Relaxed structures from a DFT study of W on C's site in C (Fd-3m); neutral

They can include metastable forms, forms that only their symmetry keeps from distorting, and reference structures, such as a clean host or a free molecule. Many lattices were held, and may come from another functional.

A supercell with the defect (63 C and 1 W atoms, net moment 2 μB), relaxed in r2SCAN:
64
Lattice="0 0 7.1222 0 -7.1222 0 7.1222 0 0" pbc="T T T"
W 0.445 -6.677 0.445
C 4.006 -6.677 0.445
C 2.271 -4.851 0.424
C 0.445 -3.116 0.445
C 4.006 -3.116 0.445
C 5.741 -1.381 0.424
C 5.741 -4.851 0.466
C 2.271 -1.381 0.466
C 3.123 -5.789 1.334
C 1.334 -3.999 1.334
C 4.868 -3.978 1.332
C 3.144 -2.254 1.332
C 6.679 -2.233 1.334
C 4.889 -0.444 1.334
C 6.492 -5.602 1.52
C 1.52 -0.63 1.52
C 3.999 -4.893 2.229
C 2.229 -3.124 2.229
C 5.784 -3.108 2.229
C 4.014 -1.339 2.229
C 2.271 -6.698 2.271
C 5.741 -6.656 2.271
C 0.424 -4.851 2.271
C 0.466 -1.381 2.271
C 1.334 -5.789 3.123
C 4.868 -5.79 3.144
C 3.114 -4.009 3.114
C 6.68 -3.978 3.144
C 1.332 -2.254 3.144
C 4.899 -2.223 3.114
C 3.144 -0.442 3.144
C 6.679 -0.444 3.123
C 0.445 -6.677 4.006
C 4.006 -6.677 4.006
C 2.229 -4.893 3.999
C 5.784 -4.893 4.014
C 0.445 -3.116 4.006
C 4.006 -3.116 4.006
C 2.229 -1.339 4.014
C 5.784 -1.339 3.998
C 3.144 -5.79 4.868
C 6.679 -5.789 4.889
C 1.332 -3.978 4.868
C 4.899 -4.009 4.899
C 6.68 -2.254 4.868
C 3.114 -2.223 4.899
C 1.334 -0.444 4.889
C 4.868 -0.442 4.868
C 2.271 -6.656 5.741
C 5.741 -6.698 5.741
C 0.466 -4.851 5.741
C 0.424 -1.381 5.741
C 4.014 -4.893 5.783
C 2.229 -3.108 5.783
C 5.784 -3.124 5.783
C 3.999 -1.339 5.783
C 1.52 -5.602 6.492
C 6.492 -0.63 6.492
C 4.889 -5.789 6.679
C 3.144 -3.978 6.68
C 6.679 -3.999 6.679
C 4.868 -2.254 6.68
C 1.334 -2.233 6.679
C 3.123 -0.444 6.679

A supercell with the defect (215 C and 1 W atoms, net moment 2 μB), relaxed in r2SCAN:
216
Lattice="0 0 10.6834 0 -10.6834 0 10.6834 0 0" pbc="T T T"
W 0.447 -10.24 0.443
C 4.015 -10.238 0.445
C 7.559 -10.238 0.445
C 5.787 -8.454 0.445
C 2.279 -8.404 0.423
C 0.445 -6.669 0.445
C 4.027 -6.656 0.442
C 7.546 -6.656 0.448
C 2.229 -4.897 0.445
C 5.787 -4.897 0.445
C 9.345 -4.897 0.445
C 0.445 -3.125 0.445
C 4.027 -3.137 0.448
C 7.547 -3.137 0.442
C 9.295 -1.389 0.423
C 5.787 -1.339 0.445
C 9.294 -8.404 0.468
C 2.28 -1.39 0.467
C 3.131 -9.349 1.334
C 6.671 -9.345 1.339
C 1.334 -7.552 1.335
C 4.901 -7.562 1.336
C 8.416 -7.526 1.338
C 3.121 -5.782 1.336
C 6.668 -5.777 1.336
C 10.235 -5.781 1.339
C 1.338 -4.012 1.339
C 4.906 -4.016 1.336
C 8.452 -4.01 1.336
C 3.158 -2.268 1.337
C 6.673 -2.231 1.336
C 10.239 -2.241 1.334
C 4.902 -0.448 1.339
C 8.442 -0.444 1.335
C 10.05 -9.159 1.524
C 1.525 -0.635 1.526
C 5.787 -10.238 2.229
C 4.011 -8.456 2.227
C 7.549 -8.448 2.235
C 2.227 -6.673 2.227
C 5.785 -6.673 2.229
C 9.338 -6.659 2.235
C 0.445 -4.897 2.229
C 4.011 -4.899 2.229
C 7.563 -4.894 2.229
C 2.235 -3.135 2.235
C 5.789 -3.12 2.229
C 9.347 -3.121 2.227
C 4.025 -1.345 2.235
C 7.563 -1.337 2.227
C 2.279 -10.26 2.279
C 9.294 -10.215 2.279
C 0.422 -8.404 2.279
C 0.467 -1.389 2.279
C 1.334 -9.349 3.131
C 4.901 -9.347 3.122
C 3.116 -7.568 3.116
C 6.669 -7.562 3.122
C 1.336 -5.782 3.122
C 4.896 -5.787 3.118
C 8.452 -5.779 3.122
C 3.122 -4.014 3.122
C 6.677 -4.006 3.118
C 10.237 -4.01 3.122
C 4.904 -2.231 3.122
C 8.458 -2.225 3.116
C 6.673 -0.446 3.122
C 10.239 -0.444 3.131
C 8.416 -9.346 3.158
C 10.236 -7.526 3.158
C 1.338 -2.268 3.158
C 3.158 -0.447 3.158
C 0.445 -10.238 4.015
C 4.027 -10.241 4.027
C 7.547 -10.235 4.027
C 2.227 -8.456 4.011
C 5.785 -8.455 4.01
C 9.338 -8.448 4.025
C 0.442 -6.656 4.027
C 4.007 -6.677 4.006
C 7.564 -6.674 4.01
C 2.229 -4.899 4.01
C 5.787 -4.897 4.008
C 9.345 -4.894 4.01
C 0.448 -3.137 4.027
C 4.01 -3.119 4.009
C 7.567 -3.116 4.006
C 2.235 -1.345 4.025
C 5.789 -1.339 4.01
C 9.347 -1.337 4.011
C 3.121 -9.347 4.901
C 6.668 -9.347 4.906
C 10.235 -9.345 4.902
C 1.336 -7.562 4.901
C 4.896 -7.566 4.896
C 8.452 -7.562 4.905
C 3.118 -5.787 4.896
C 6.676 -5.785 4.898
C 10.238 -5.777 4.906
C 1.336 -4.016 4.906
C 4.898 -4.008 4.898
C 8.456 -4.006 4.896
C 3.121 -2.231 4.905
C 6.677 -2.227 4.896
C 10.237 -2.231 4.901
C 1.338 -0.448 4.902
C 4.906 -0.446 4.906
C 8.452 -0.446 4.901
C 2.229 -10.238 5.787
C 5.787 -10.238 5.787
C 9.345 -10.238 5.787
C 0.445 -8.454 5.787
C 4.011 -8.455 5.784
C 7.563 -8.455 5.789
C 2.229 -6.673 5.784
C 5.787 -6.676 5.787
C 9.345 -6.673 5.789
C 0.445 -4.897 5.787
C 4.008 -4.897 5.787
C 7.566 -4.897 5.787
C 2.229 -3.12 5.789
C 5.787 -3.118 5.787
C 9.345 -3.12 5.784
C 0.445 -1.339 5.787
C 4.01 -1.339 5.789
C 7.563 -1.339 5.784
C 1.338 -9.345 6.672
C 4.906 -9.347 6.668
C 8.452 -9.347 6.673
C 3.122 -7.562 6.669
C 6.677 -7.566 6.678
C 10.237 -7.562 6.673
C 1.336 -5.777 6.668
C 4.898 -5.785 6.676
C 8.456 -5.787 6.678
C 3.118 -4.006 6.678
C 6.676 -4.008 6.676
C 10.238 -4.016 6.668
C 1.336 -2.231 6.673
C 4.896 -2.227 6.678
C 8.452 -2.231 6.669
C 3.122 -0.446 6.673
C 6.668 -0.446 6.668
C 10.235 -0.448 6.672
C 4.027 -10.235 7.546
C 7.547 -10.241 7.546
C 2.235 -8.448 7.549
C 0.448 -6.656 7.546
C 0.442 -3.137 7.546
C 9.339 -1.345 7.549
C 0.445 -10.238 7.559
C 5.789 -8.455 7.563
C 9.347 -8.456 7.563
C 4.01 -6.674 7.564
C 7.567 -6.677 7.567
C 2.229 -4.894 7.563
C 5.787 -4.897 7.566
C 9.345 -4.899 7.563
C 4.007 -3.116 7.567
C 7.564 -3.119 7.564
C 2.227 -1.337 7.563
C 5.785 -1.339 7.563
C 3.158 -9.346 8.416
C 10.239 -9.349 8.443
C 1.338 -7.525 8.416
C 10.236 -2.268 8.416
C 1.334 -0.444 8.442
C 8.416 -0.447 8.416
C 6.673 -9.347 8.452
C 4.904 -7.562 8.452
C 8.458 -7.568 8.458
C 3.121 -5.779 8.452
C 6.677 -5.787 8.456
C 10.237 -5.782 8.452
C 1.336 -4.011 8.452
C 4.896 -4.006 8.456
C 8.452 -4.014 8.452
C 3.116 -2.225 8.458
C 6.669 -2.231 8.452
C 4.901 -0.446 8.452
C 9.295 -10.26 9.295
C 2.28 -10.216 9.294
C 5.787 -10.238 9.345
C 7.563 -8.456 9.346
C 0.467 -8.404 9.295
C 4.025 -8.448 9.338
C 2.235 -6.659 9.338
C 5.789 -6.673 9.345
C 9.347 -6.673 9.346
C 0.445 -4.897 9.345
C 4.01 -4.894 9.345
C 7.563 -4.899 9.345
C 2.227 -3.121 9.346
C 5.785 -3.12 9.345
C 9.339 -3.135 9.338
C 0.423 -1.39 9.294
C 4.011 -1.337 9.346
C 7.549 -1.345 9.338
C 1.525 -9.157 10.048
C 10.048 -0.635 10.048
C 4.902 -9.345 10.235
C 8.442 -9.349 10.24
C 6.673 -7.562 10.238
C 10.239 -7.552 10.24
C 3.158 -7.525 10.236
C 1.338 -5.781 10.235
C 4.906 -5.777 10.238
C 8.452 -5.782 10.238
C 3.122 -4.011 10.238
C 6.668 -4.016 10.238
C 10.235 -4.012 10.235
C 8.416 -2.268 10.236
C 1.334 -2.241 10.239
C 4.901 -2.231 10.238
C 3.131 -0.444 10.239
C 6.671 -0.448 10.235

A supercell with the defect (63 C and 1 W atoms, net moment 2 μB), relaxed in HSE06 with r2SCAN's correction to the forces for the k-mesh:
64
Lattice="0 0 7.0868 0 -7.0868 0 7.0868 0 0" pbc="T T T"
W 0.445 -6.646 0.441
C 3.987 -6.645 0.442
C 2.261 -4.827 0.423
C 0.444 -3.101 0.442
C 3.987 -3.101 0.443
C 5.712 -1.376 0.423
C 5.713 -4.827 0.461
C 2.261 -1.376 0.462
C 3.106 -5.759 1.328
C 1.326 -3.979 1.328
C 4.843 -3.958 1.327
C 3.128 -2.242 1.327
C 6.644 -2.22 1.328
C 4.865 -0.441 1.328
C 6.457 -5.571 1.515
C 1.515 -0.629 1.517
C 3.98 -4.87 2.217
C 2.219 -3.108 2.217
C 5.756 -3.094 2.217
C 3.994 -1.333 2.217
C 2.261 -6.663 2.26
C 5.713 -6.626 2.26
C 0.425 -4.827 2.26
C 0.462 -1.376 2.26
C 1.326 -5.759 3.108
C 4.843 -5.76 3.129
C 3.098 -3.987 3.099
C 6.646 -3.958 3.129
C 1.325 -2.242 3.129
C 4.873 -2.212 3.099
C 3.128 -0.44 3.129
C 6.644 -0.441 3.108
C 0.444 -6.645 3.986
C 3.987 -6.644 3.985
C 2.219 -4.87 3.979
C 5.756 -4.87 3.992
C 0.443 -3.101 3.985
C 3.987 -3.101 3.986
C 2.219 -1.333 3.993
C 5.755 -1.333 3.979
C 3.128 -5.76 4.845
C 1.325 -3.957 4.845
C 6.646 -2.242 4.845
C 4.843 -0.44 4.845
C 6.644 -5.759 4.866
C 4.873 -3.987 4.875
C 3.098 -2.212 4.875
C 1.326 -0.44 4.866
C 5.712 -6.663 5.711
C 2.261 -6.625 5.711
C 0.462 -4.827 5.711
C 0.424 -1.376 5.711
C 3.994 -4.87 5.754
C 2.219 -3.094 5.754
C 5.755 -3.108 5.754
C 3.98 -1.333 5.754
C 1.515 -5.57 6.458
C 6.455 -0.629 6.458
C 4.865 -5.759 6.646
C 3.128 -3.957 6.647
C 6.644 -3.979 6.646
C 1.326 -2.22 6.646
C 4.843 -2.242 6.647
C 3.106 -0.44 6.646

A supercell with the defect (63 C and 1 W atoms, net moment 2 μB), relaxed in PBEsol with r2SCAN's correction to the forces for the k-mesh:
64
Lattice="0 0 7.1099 0 -7.1099 0 7.1099 0 0" pbc="T T T"
W 0.445 -6.667 0.443
C 4 -6.666 0.443
C 2.268 -4.843 0.426
C 0.445 -3.111 0.443
C 4 -3.111 0.444
C 5.732 -1.38 0.426
C 5.732 -4.843 0.461
C 2.268 -1.38 0.462
C 3.116 -5.777 1.333
C 1.331 -3.992 1.332
C 4.859 -3.97 1.331
C 3.138 -2.249 1.332
C 6.666 -2.228 1.333
C 4.88 -0.442 1.332
C 6.477 -5.588 1.522
C 1.521 -0.632 1.523
C 3.993 -4.886 2.224
C 2.226 -3.118 2.224
C 5.774 -3.104 2.224
C 4.007 -1.337 2.224
C 2.268 -6.684 2.267
C 5.732 -6.649 2.267
C 0.428 -4.843 2.267
C 0.463 -1.38 2.267
C 1.331 -5.777 3.118
C 4.859 -5.778 3.14
C 3.108 -4 3.11
C 6.667 -3.97 3.14
C 1.33 -2.249 3.14
C 4.889 -2.219 3.11
C 3.138 -0.441 3.14
C 6.666 -0.442 3.118
C 0.445 -6.666 3.998
C 4 -6.666 3.999
C 2.226 -4.885 3.991
C 5.774 -4.886 4.005
C 0.445 -3.111 3.999
C 4 -3.111 3.999
C 2.226 -1.337 4.006
C 5.774 -1.337 3.991
C 3.138 -5.778 4.861
C 6.666 -5.777 4.882
C 1.33 -3.97 4.861
C 4.889 -4 4.891
C 3.108 -2.219 4.891
C 6.667 -2.249 4.861
C 1.331 -0.442 4.882
C 4.859 -0.441 4.861
C 5.732 -6.684 5.73
C 2.268 -6.648 5.73
C 0.463 -4.843 5.73
C 0.427 -1.38 5.73
C 4.007 -4.885 5.772
C 2.226 -3.104 5.773
C 5.774 -3.118 5.772
C 3.993 -1.337 5.773
C 1.521 -5.587 6.478
C 6.476 -0.632 6.478
C 4.88 -5.777 6.668
C 3.138 -3.97 6.669
C 6.666 -3.992 6.668
C 1.331 -2.228 6.668
C 4.859 -2.249 6.669
C 3.116 -0.442 6.668
